Relaxed structures: Y2Ni2Sn

The outermost plane of Ni on both faces of a (010) film of Y2Ni2Sn was replaced by Pd, Pt or Au. The film has 20 atoms in its cell. They relaxed, at the in-plane lattice that an earlier step gave it.

A (010) film of Y2Ni2Sn, about 11 Å thick, relaxed in PBEsol:
20
Lattice="4.2181 0 0 0 8.2185 0 0 0 23.7079" pbc="T T F"
Ni 0 0 6.761
Y 2.109 1.751 7.642
Y 2.109 6.468 7.642
Sn 0 4.109 7.711
Ni 0 0 8.963
Ni 2.109 4.109 9.347
Sn 2.109 0 10.425
Y 0 2.46 10.468
Y 0 5.759 10.468
Ni 2.109 4.109 11.743
Ni 0 0 11.965
Y 2.109 1.649 13.24
Y 2.109 6.569 13.24
Sn 0 4.109 13.283
Ni 0 0 14.361
Ni 2.109 4.109 14.745
Sn 2.109 0 15.997
Y 0 2.358 16.066
Y 0 5.86 16.066
Ni 2.109 4.109 16.947

A (010) film of Y2Ni2Sn, about 11 Å thick, relaxed in r2SCAN:
20
Lattice="4.2181 0 0 0 8.2185 0 0 0 23.7079" pbc="T T F"
Ni 0 0 6.682
Y 2.109 1.767 7.556
Y 2.109 6.451 7.556
Sn 0 4.109 7.671
Ni 0 0 8.884
Ni 2.109 4.109 9.345
Sn 2.109 0 10.383
Y 0 2.46 10.446
Y 0 5.759 10.446
Ni 2.109 4.109 11.747
Ni 0 0 11.961
Y 2.109 1.65 13.262
Sn 0 4.109 13.324
Y 2.109 6.569 13.262
Ni 0 0 14.362
Ni 2.109 4.109 14.824
Sn 2.109 0 16.037
Y 0 2.342 16.152
Y 0 5.876 16.152
Ni 2.109 4.109 17.026

A (010) film of Y2Ni2Sn, about 11 Å thick, with Pd for the outermost Ni, relaxed in PBEsol:
20
Lattice="4.2181 0 0 0 8.2185 0 0 0 23.1866" pbc="T T F"
Pd 0 0 6.283
Y 2.109 1.766 7.377
Y 2.109 6.452 7.377
Sn 0 4.109 7.474
Ni 0 0 8.68
Ni 2.109 4.109 9.113
Sn 2.109 0 10.139
Y 0 2.46 10.219
Y 0 5.758 10.219
Ni 2.109 4.109 11.505
Ni 0 0 11.682
Y 2.109 1.649 12.967
Sn 0 4.109 13.047
Y 2.109 6.569 12.967
Ni 0 0 14.073
Ni 2.109 4.109 14.507
Sn 2.109 0 15.712
Y 0 2.343 15.81
Y 0 5.876 15.81
Pd 2.109 4.109 16.904

A (010) film of Y2Ni2Sn, about 11 Å thick, with Pd for the outermost Ni, relaxed in r2SCAN:
20
Lattice="4.2181 0 0 0 8.2185 0 0 0 23.1866" pbc="T T F"
Pd 0 0 6.18
Y 2.109 1.783 7.298
Y 2.109 6.436 7.298
Sn 0 4.109 7.437
Ni 0 0 8.596
Ni 2.109 4.109 9.115
Sn 2.109 0 10.092
Y 0 2.46 10.201
Y 0 5.759 10.201
Ni 2.109 4.109 11.511
Ni 0 0 11.676
Y 2.109 1.649 12.986
Y 2.109 6.569 12.986
Sn 0 4.109 13.094
Ni 0 0 14.071
Ni 2.109 4.109 14.591
Sn 2.109 0 15.75
Y 0 2.326 15.889
Y 0 5.892 15.889
Pd 2.109 4.109 17.007

A (010) film of Y2Ni2Sn, about 11 Å thick, with Pt for the outermost Ni, relaxed in PBEsol:
20
Lattice="4.2181 0 0 0 8.2185 0 0 0 23.1866" pbc="T T F"
Pt 0 0 6.368
Y 2.109 1.754 7.332
Y 2.109 6.465 7.332
Sn 0 4.109 7.47
Ni 0 0 8.748
Ni 2.109 4.109 9.098
Sn 2.109 0 10.159
Y 0 2.464 10.209
Y 0 5.754 10.209
Ni 2.109 4.109 11.495
Ni 0 0 11.692
Y 2.109 1.645 12.977
Sn 0 4.109 13.028
Y 2.109 6.573 12.977
Ni 0 0 14.088
Ni 2.109 4.109 14.438
Sn 2.109 0 15.716
Y 0 2.355 15.854
Y 0 5.863 15.854
Pt 2.109 4.109 16.819

A (010) film of Y2Ni2Sn, about 11 Å thick, with Pt for the outermost Ni, relaxed in r2SCAN:
20
Lattice="4.2181 0 0 0 8.2185 0 0 0 23.1866" pbc="T T F"
Pt 0 0 6.279
Y 2.109 1.776 7.25
Y 2.109 6.442 7.25
Sn 0 4.109 7.435
Ni 0 0 8.671
Ni 2.109 4.109 9.104
Sn 2.109 0 10.112
Y 0 2.465 10.192
Y 0 5.754 10.192
Ni 2.109 4.109 11.506
Ni 0 0 11.68
Y 2.109 1.645 12.995
Y 2.109 6.574 12.995
Sn 0 4.109 13.074
Ni 0 0 14.083
Ni 2.109 4.109 14.516
Sn 2.109 0 15.751
Y 0 2.333 15.937
Y 0 5.885 15.937
Pt 2.109 4.109 16.907

A (010) film of Y2Ni2Sn, about 11 Å thick, with Au for the outermost Ni, relaxed in PBEsol:
20
Lattice="4.2181 0 0 0 8.2185 0 0 0 23.1866" pbc="T T F"
Au 0 0 6.166
Y 2.109 1.782 7.425
Y 2.109 6.437 7.425
Sn 0 4.109 7.461
Ni 0 0 8.672
Ni 2.109 4.109 9.096
Sn 2.109 0 10.127
Y 0 2.461 10.228
Y 0 5.757 10.228
Ni 2.109 4.109 11.482
Ni 0 0 11.705
Y 2.109 1.648 12.959
Y 2.109 6.571 12.959
Sn 0 4.109 13.06
Ni 0 0 14.091
Ni 2.109 4.109 14.514
Sn 2.109 0 15.725
Y 0 2.328 15.761
Y 0 5.891 15.761
Au 2.109 4.109 17.021

A (010) film of Y2Ni2Sn, about 11 Å thick, with Au for the outermost Ni, relaxed in r2SCAN:
20
Lattice="4.2181 0 0 0 8.2185 0 0 0 23.1866" pbc="T T F"
Au 0 0 6.064
Y 2.109 1.792 7.339
Y 2.109 6.426 7.339
Sn 0 4.109 7.427
Ni 0 0 8.597
Ni 2.109 4.109 9.095
Sn 2.109 0 10.08
Y 0 2.461 10.206
Y 0 5.758 10.206
Ni 2.109 4.109 11.482
Ni 0 0 11.705
Y 2.109 1.648 12.981
Y 2.109 6.57 12.981
Sn 0 4.109 13.107
Ni 0 0 14.092
Ni 2.109 4.109 14.59
Sn 2.109 0 15.76
Y 0 2.317 15.848
Y 0 5.901 15.848
Au 2.109 4.109 17.123
